Computed properties of Rb2CdSn (Cmcm)

The starting structure is a calculated one from the Open Quantum Materials Database.

How was it computed?
The geometry is from r2SCAN (VASP, 450 eV cutoff) under symmetry constraints. Single-point runs followed with the hybrid HSE06 (VASP). Values from PBEsol (VASP) follow a separate relaxation.

Computing times, on virtual CPUs of a shared Intel Xeon server
Method | k-points | One run
r2SCAN (VASP) | 6×6×6 | not given
r2SCAN (GPAW) | 6×6×6 | 9 min on 8 CPUs
PBEsol (VASP) | 6×6×6 | not given
LAK (VASP) | 6×6×6 | not given
HSE06 (VASP) | 3×3×4 | not given
One run is the wall time to compute the 8-atom cell from scratch, at fixed geometry with those k-points, plus any analysis of its bands, orbitals and charges, which differs between methods.

Where are the atoms?
The crystal is orthorhombic (Cmcm). Its primitive cell in JSON:
{"lattice_angstrom": [[5.7139, -4.3669, 0.0], [5.7139, 4.3669, 0.0], [0.0, 0.0, 6.7275]], "species": ["Rb", "Rb", "Rb", "Rb", "Cd", "Cd", "Sn", "Sn"], "fractional": [[0.8146, 0.5252, 0.25], [0.1854, 0.4748, 0.75], [0.5252, 0.8146, 0.75], [0.4748, 0.1854, 0.25], [0.0, 0.0, 0.0], [0.0, 0.0, 0.5], [0.2534, 0.7466, 0.25], [0.7466, 0.2534, 0.75]]}

What does the calculation predict?
Property | r2SCAN | HSE06 | PBEsol
Band gap (eV) | 0.33 | 0.48 | 0.16
Formation energy (eV/atom) | −0.283 | n/a | −0.199
Volume per atom (Å³) | 41.97 | n/a | 40.23
Harmonic-mean electron mass (m_e) | 0.587 | n/a | n/a
Harmonic-mean hole mass (m_e) | 0.95 | n/a | n/a

In r2SCAN the gap is indirect; the valence edge is mainly Sn p; the conduction edge is mainly Cd p and Sn p.

What is known of its stability?
At 0 K, the machine-learned potential PET-OMAD-S finds no imaginary vibration in a supercell of 64 atoms.